Crystal record: TaNb3Se2 (P4mm)

TaNb3Se2 was derived from Ta2Se (P4/nmm) by replacing 75% of the Ta by Nb in an ordered pattern.

Method
Our DFT code relaxed the cell in r2SCAN+D3(BJ), with our DFT code's soft PAW datasets, plane waves to 500 eV, Gaussian smearing of 0.1 eV. A copy was also relaxed with the hybrid HSE06+D3(BJ) (our DFT code) and rVV10 (our DFT code).

Computing times, on virtual CPUs of a shared AMD EPYC server
Method | k-points | One run
r2SCAN+D3(BJ) (our DFT code) | 11×11×4 | 60 s on 1 CPU
r2SCAN+D3(BJ) (VASP) | 11×11×4 | not given
rVV10 (our DFT code) | 11×11×4 | 41 s on 1 CPU
TPSS (VASP) | 11×11×4 | not given
HSE12s+SOC (our DFT code) | 9×9×3 | 3.6 min on 12 CPUs
HSE06+D3(BJ) (our DFT code) | 9×9×3 | 51 s on 4 CPUs
One run is the wall time to compute the 6-atom cell from scratch, at fixed geometry with those k-points, plus any analysis of its bands, orbitals and charges, which differs between methods.

HSE06+D3(BJ) (our DFT code): In tests on layered crystals, this functional made a layer's own lattice about 1% too small, and put the layers about 3% too close. HSE06+D3(BJ) tends to make a metal's bands too wide and its moments too large, so a GGA is often nearer to measurement. The density of states is a broadened average over interpolated bands, and can be 20% or more from the value at the Fermi level itself.

Structure
{"space_group": "P4mm (No. 99)", "abc_angstrom": [3.379, 3.379, 9.818], "angles": [90, 90, 90], "sites": [["Se", "1b", 0.5, 0.5, 0.3641], ["Se", "1a", 0, 0, 0.6359], ["Nb", "1b", 0.5, 0.5, 0.0778], ["Ta", "1a", 0, 0, 0.9234], ["Nb", "1b", 0.5, 0.5, 0.753], ["Nb", "1a", 0, 0, 0.2458]]}

Stability
At 0 K, r2SCAN+D3(BJ) finds no imaginary vibration at the zone centre.

Properties
Property | r2SCAN+D3(BJ) | HSE06+D3(BJ) | rVV10
Formation energy (eV/atom) | −0.623 | −0.674 | −0.480
Volume per atom (Å³) | 18.68 | 17.12 | 19.75
Bulk modulus (GPa) | n/a | n/a | 78
Density of states at E_F (states/eV per atom) | 0.57 | 0.35 | 0.68
Shear modulus (GPa) | n/a | n/a | 43
Highest phonon at Γ (cm⁻¹) | 256 | 276 | 242

It has no band gap in r2SCAN+D3(BJ), and the states at the Fermi level are mainly Nb d. It has none in HSE12s+SOC or HSE06+D3(BJ) either.